Relaxed structures: Sc4InN5

Biaxial strain was applied to Sc4InN5 in the (10-10) plane. Positive strain is tensile. Indices refer to the conventional cell of the ordered crystal (R-3m). On the cubic axes of the simpler crystal in which Sc and In aren't told apart, (10-10) is of the type {211}. The atoms and the rest of the lattice relaxed, so that the only stress is the imposed one.

Sc4InN5 (R-3m), -0.75% biaxial strain in the (10-10) plane, relaxed in PBE (VASP):
{"group": "C2/m", "cell": {"a": 5.617, "b": 3.206, "c": 13.132, "beta": 98.3}, "sites": [["In", "2d", 0, 0.5, 0.5], ["N", "2a", 0, 0, 0], ["N", "4i", 0.1003, 0.5, 0.8016], ["N", "4i", 0.2017, 0, 0.6064], ["Sc", "4i", 0.099, 0, 0.2981], ["Sc", "4i", 0.1997, 0.5, 0.0992]]}

Sc4InN5 (R-3m), +0.75% biaxial strain in the (10-10) plane, relaxed in PBE (VASP):
{"group": "C2/m", "cell": {"a": 5.575, "b": 3.255, "c": 13.317, "beta": 97.89}, "sites": [["In", "2d", 0, 0.5, 0.5], ["N", "2a", 0, 0, 0], ["N", "4i", 0.1008, 0.5, 0.8016], ["N", "4i", 0.2028, 0, 0.6064], ["Sc", "4i", 0.0995, 0, 0.298], ["Sc", "4i", 0.1997, 0.5, 0.0992]]}

Sc4InN5 (R-3m), +1.5% biaxial strain in the (10-10) plane, relaxed in PBE (VASP):
{"group": "C2/m", "cell": {"a": 5.554, "b": 3.279, "c": 13.408, "beta": 97.65}, "sites": [["In", "2d", 0, 0.5, 0.5], ["N", "2a", 0, 0, 0], ["N", "4i", 0.1012, 0.5, 0.8017], ["N", "4i", 0.2036, 0, 0.6065], ["Sc", "4i", 0.0994, 0, 0.2979], ["Sc", "4i", 0.1996, 0.5, 0.0991]]}

Sc4InN5 (R-3m), +1.5% biaxial strain in the (10-10) plane, other dimensions held, relaxed in PBE (VASP):
{"group": "C2/m", "cell": {"a": 5.596, "b": 3.279, "c": 13.419, "beta": 97.99}, "sites": [["In", "2d", 0, 0.5, 0.5], ["N", "2a", 0, 0, 0], ["N", "4i", 0.1006, 0.5, 0.8016], ["N", "4i", 0.2024, 0, 0.6065], ["Sc", "4i", 0.1001, 0, 0.2979], ["Sc", "4i", 0.1999, 0.5, 0.0992]]}
